Tetragonal La2TlAlO6 from first principles

This crystal was modelled from La2GaAlO6 (P4/mmm; itself made from LaAlO3 by substitution) by replacing Ga by Tl.

We optimised the atoms and lattice with plane-wave PBE in VASP, keeping the symmetry. For comparison we relaxed it with the machine-learned potential PET-OMat-S.

Computing times, on virtual CPUs of a shared server
Method | k-points | One run
PBE (VASP) | 8×8×4 | 3.2 min on 1 CPU
PET-OMat-S | n/a | under 1 s on 1 CPU
One run is the wall time to compute the 10-atom cell from scratch, at fixed geometry with those k-points, plus any analysis of its bands, orbitals and charges, which differs between methods.

A machine-learned potential finds that this structure, once disturbed, distorts and gains at least 227 meV per atom. Spin-orbit coupling is left out of the properties listed below, though the crystal holds Tl.

Method | Band gap (eV) | Formation energy (eV/atom) | Volume per atom (Å³)
PBE | 0.20 | −2.349 | 13.59
PET-OMat-S | n/a | n/a | 13.53

SCAN in the program GPAW has no result, as it didn't converge within the allowed steps.

At 0 K, PET-OMat-S finds it unstable, with imaginary vibration at the zone centre (down to 233i cm⁻¹).

The crystal is tetragonal (P4/mmm). Its primitive cell in extended XYZ format, in Å:
10
Lattice="4.0926 0 0 0 4.0926 0 0 0 8.1139" pbc="T T T"
O 0 2.046 0
O 0 0 1.79
O 2.046 0 0
O 0 2.046 4.057
O 0 0 6.324
O 2.046 0 4.057
Al 0 0 0
Tl 0 0 4.057
La 2.046 2.046 1.873
La 2.046 2.046 6.24

Al has 6 O at 1.79 to 2.05 Å; Tl has 6 O at 2.05 to 2.27 Å.